Crystal record: Co3Pd2In3 (Amm2)

Co3Pd2In3 was derived from Pd5In3 (Cmmm) by replacing 60% of the Pd by Co in an ordered pattern.

How was it computed?
We optimised the atoms and lattice with plane-wave r2SCAN in our DFT code, keeping the symmetry. For comparison we relaxed it with the hybrid HSE06 (our DFT code) and PBEsol (our DFT code).

Computing times, on virtual CPUs of a shared AMD EPYC server
Method | k-points | One run
r2SCAN (our DFT code) | 7×7×9 | 5.3 min on 1 CPU
PBEsol (our DFT code) | 7×7×9 | 3.1 min on 1 CPU
r2SCAN+SOC (VASP) | 7×7×9 | not given
SCAN+rVV10 (VASP) | 7×7×9 | not given
r2SCAN+rVV10 (our DFT code) | 7×7×9 | 3.3 min on 1 CPU
HSE06 (our DFT code) | 6×6×7 | 4.5 min on 12 CPUs
HSEsol (our DFT code) | 6×6×7 | 2.4 min on 12 CPUs
PBEsol+DMFT (w2dynamics) | 8×6×6 | not given
One run is the wall time to compute the 8-atom cell from scratch, at fixed geometry with those k-points, plus any analysis of its bands, orbitals and charges, which differs between methods. DMFT's k-points and times are for primitive cells, which can have fewer atoms, and one run covers its bands and all the iterations of its loop.

A machine-learned potential finds that this structure, once disturbed, distorts and gains at least 8 meV per atom. r2SCAN: This metal's shear constants change too much with the k-mesh or smearing to give. r2SCAN tends to overstate a metal's moments. HSE06 tends to make a metal's bands too wide and its moments too large, so a GGA is often nearer to measurement. Bulk Co3Pd2In3 was computed with parallel spins. At its relaxed geometry under PBEsol, the lower of two antiparallel starts ends within 15 meV per magnetic atom, so the true order is left open. That test may not hold for r2SCAN, which finds much larger moments.

Where are the atoms?
The crystal is orthorhombic (Amm2). Its primitive cell in extended XYZ format, in Å:
8
Lattice="3.2898 -4.3361 0 3.2898 4.3361 0 0 0 4.3816" pbc="T T T"
Pd 6.429 0 0
Pd 1.823 0 2.191
Co 1.627 2.067 0
Co 1.627 -2.067 0
Co 4.845 0 2.191
In 3.412 0 0
In 3.277 -2.356 2.191
In 3.277 2.356 2.191

What does the calculation predict?
Formation energy (eV/atom): r2SCAN gives −0.041, HSE06 gives −0.337, PBEsol gives −0.022
Spin moment per atom (μB): r2SCAN gives 0.61, HSE06 gives 0.74, PBEsol gives 0.32
Volume per atom (Å³): r2SCAN gives 15.63, HSE06 gives 16.43, PBEsol gives 14.75
Bulk modulus (GPa): r2SCAN gives 111, PBEsol gives 136

It has no band gap in r2SCAN. It has none in HSE06 or HSEsol either. Dynamical mean-field theory (PBEsol+DMFT in w2dynamics; U = 7.3 eV and J = 0.88 eV on Co d; U = 5.1 eV and J = 0.7 eV on Pd d) describes the paramagnet at 600 K. Such results depend on U and J. The paramagnet is a Fermi liquid. It has a mass enhancement of 3.0 and unscreened d moments of up to 1.0 μB.

What is known of its stability?
At 0 K, the machine-learned potential PET-OMat-S finds it unstable, with imaginary vibration in a supercell of 64 atoms (down to 30i cm⁻¹).